Relaxed structures: In8P3As5

One point defect at a time was put into In8P3As5: As vacancy (site 2 of 5); As vacancy (site 4 of 5). The perfect cell has 48 atoms. Its lattice was held, and the atoms relaxed.

In8P3As5 (P3m1), relaxed in r2SCAN:
{"group": "P3m1", "cell": {"a": 4.257, "c": 27.978}, "sites": [["As", "1b", "1/3", "2/3", 0.4025], ["As", "1b", "1/3", "2/3", 0.6573], ["As", "1c", "2/3", "1/3", 0.0331], ["As", "1c", "2/3", "1/3", 0.5299], ["As", "1c", "2/3", "1/3", 0.7846], ["In", "1b", "1/3", "2/3", 0.0002], ["In", "1b", "1/3", "2/3", 0.2486], ["In", "1b", "1/3", "2/3", 0.497], ["In", "1b", "1/3", "2/3", 0.7518], ["In", "1c", "2/3", "1/3", 0.1277], ["In", "1c", "2/3", "1/3", 0.3696], ["In", "1c", "2/3", "1/3", 0.6244], ["In", "1c", "2/3", "1/3", 0.8793], ["P", "1b", "1/3", "2/3", 0.1567], ["P", "1b", "1/3", "2/3", 0.9084], ["P", "1c", "2/3", "1/3", 0.2778]]}

In8P3As5 (P3m1), relaxed in PBEsol:
{"group": "P3m1", "cell": {"a": 4.239, "c": 27.878}, "sites": [["As", "1b", "1/3", "2/3", 0.0332], ["As", "1b", "1/3", "2/3", 0.5298], ["As", "1b", "1/3", "2/3", 0.785], ["As", "1c", "2/3", "1/3", 0.4023], ["As", "1c", "2/3", "1/3", 0.6575], ["In", "1b", "1/3", "2/3", 0.1279], ["In", "1b", "1/3", "2/3", 0.369], ["In", "1b", "1/3", "2/3", 0.6243], ["In", "1b", "1/3", "2/3", 0.8798], ["In", "1c", "2/3", "1/3", 0.0002], ["In", "1c", "2/3", "1/3", 0.2484], ["In", "1c", "2/3", "1/3", 0.4966], ["In", "1c", "2/3", "1/3", 0.7521], ["P", "1b", "1/3", "2/3", 0.2775], ["P", "1c", "2/3", "1/3", 0.1567], ["P", "1c", "2/3", "1/3", 0.9085]]}

A neutral As vacancy (site 2 of 5) in In8P3As5 (P3m1), 48-atom cell, spin-polarized, relaxed in r2SCAN:
{"group": "P31m", "cell": {"a": 7.373, "c": 27.978}, "sites": [["As", "1a", 0, 0, 0.2165], ["As", "1a", 0, 0, 0.9668], ["As", "2b", "1/3", "2/3", 0.2194], ["As", "2b", "1/3", "2/3", 0.4722], ["As", "2b", "1/3", "2/3", 0.967], ["As", "3c", 0, 0.6741, 0.3476], ["As", "3c", 0, 0.6757, 0.5925], ["In", "1a", 0, 0, 0.1215], ["In", "1a", 0, 0, 0.3886], ["In", "1a", 0, 0, 0.6312], ["In", "1a", 0, 0, 0.8709], ["In", "2b", "1/3", "2/3", 0.1236], ["In", "2b", "1/3", "2/3", 0.3785], ["In", "2b", "1/3", "2/3", 0.6239], ["In", "2b", "1/3", "2/3", 0.8716], ["In", "3c", 0, 0.6631, 0.7489], ["In", "3c", 0, 0.6664, 0.0006], ["In", "3c", 0, 0.6715, 0.2521], ["In", "3c", 0, 0.7089, 0.4961], ["P", "1a", 0, 0, 0.7223], ["P", "2b", "1/3", "2/3", 0.7175], ["P", "3c", 0, 0.6655, 0.8416], ["P", "3c", 0, 0.6655, 0.0931]]}

A neutral As vacancy (site 2 of 5) in In8P3As5 (P3m1), 48-atom cell, spin-polarized, relaxed in PBEsol:
{"group": "P31m", "cell": {"a": 7.342, "c": 27.878}, "sites": [["As", "1a", 0, 0, 0.2164], ["As", "1a", 0, 0, 0.9666], ["As", "2b", "1/3", "2/3", 0.2201], ["As", "2b", "1/3", "2/3", 0.4724], ["As", "2b", "1/3", "2/3", 0.9668], ["As", "3c", 0, 0.6771, 0.5916], ["As", "3c", 0, 0.6773, 0.3484], ["In", "1a", 0, 0, 0.1214], ["In", "1a", 0, 0, 0.3927], ["In", "1a", 0, 0, 0.6314], ["In", "1a", 0, 0, 0.8705], ["In", "2b", "1/3", "2/3", 0.1241], ["In", "2b", "1/3", "2/3", 0.3785], ["In", "2b", "1/3", "2/3", 0.623], ["In", "2b", "1/3", "2/3", 0.8714], ["In", "3c", 0, 0.6624, 0.7485], ["In", "3c", 0, 0.6664, 0.0007], ["In", "3c", 0, 0.6727, 0.2528], ["In", "3c", 0, 0.7122, 0.4951], ["P", "1a", 0, 0, 0.7224], ["P", "2b", "1/3", "2/3", 0.7167], ["P", "3c", 0, 0.6651, 0.0933], ["P", "3c", 0, 0.6653, 0.8413]]}

A neutral As vacancy (site 4 of 5) in In8P3As5 (P3m1), 48-atom cell, spin-polarized, relaxed in r2SCAN:
{"group": "P31m", "cell": {"a": 7.373, "c": 27.978}, "sites": [["As", "1a", 0, 0, 0.3436], ["As", "2b", "1/3", "2/3", 0.3472], ["As", "2b", "1/3", "2/3", 0.5989], ["As", "3c", 0, 0.3236, 0.4752], ["As", "3c", 0, 0.3344, 0.9652], ["As", "3c", 0, 0.3352, 0.2169], ["In", "1a", 0, 0, 0.2487], ["In", "1a", 0, 0, 0.5184], ["In", "1a", 0, 0, 0.7515], ["In", "1a", 0, 0, 0.9985], ["In", "2b", "1/3", "2/3", 0.2515], ["In", "2b", "1/3", "2/3", 0.5051], ["In", "2b", "1/3", "2/3", 0.7448], ["In", "2b", "1/3", "2/3", 0.9992], ["In", "3c", 0, 0.295, 0.6237], ["In", "3c", 0, 0.3276, 0.3797], ["In", "3c", 0, 0.3337, 0.1214], ["In", "3c", 0, 0.3366, 0.8697], ["P", "1a", 0, 0, 0.0915], ["P", "1a", 0, 0, 0.8429], ["P", "2b", "1/3", "2/3", 0.0916], ["P", "2b", "1/3", "2/3", 0.8384], ["P", "3c", 0, 0.3249, 0.7171]]}

A neutral As vacancy (site 4 of 5) in In8P3As5 (P3m1), 48-atom cell, spin-polarized, relaxed in PBEsol:
{"group": "P31m", "cell": {"a": 7.342, "c": 27.878}, "sites": [["As", "1a", 0, 0, 0.3434], ["As", "2b", "1/3", "2/3", 0.3481], ["As", "2b", "1/3", "2/3", 0.599], ["As", "3c", 0, 0.3201, 0.4761], ["As", "3c", 0, 0.3346, 0.9648], ["As", "3c", 0, 0.3359, 0.217], ["In", "1a", 0, 0, 0.2485], ["In", "1a", 0, 0, 0.5225], ["In", "1a", 0, 0, 0.7515], ["In", "1a", 0, 0, 0.9983], ["In", "2b", "1/3", "2/3", 0.2522], ["In", "2b", "1/3", "2/3", 0.5051], ["In", "2b", "1/3", "2/3", 0.7438], ["In", "2b", "1/3", "2/3", 0.999], ["In", "3c", 0, 0.292, 0.6229], ["In", "3c", 0, 0.3262, 0.3805], ["In", "3c", 0, 0.3338, 0.1213], ["In", "3c", 0, 0.3372, 0.8691], ["P", "1a", 0, 0, 0.0913], ["P", "1a", 0, 0, 0.8428], ["P", "2b", "1/3", "2/3", 0.0914], ["P", "2b", "1/3", "2/3", 0.8376], ["P", "3c", 0, 0.3239, 0.7164]]}
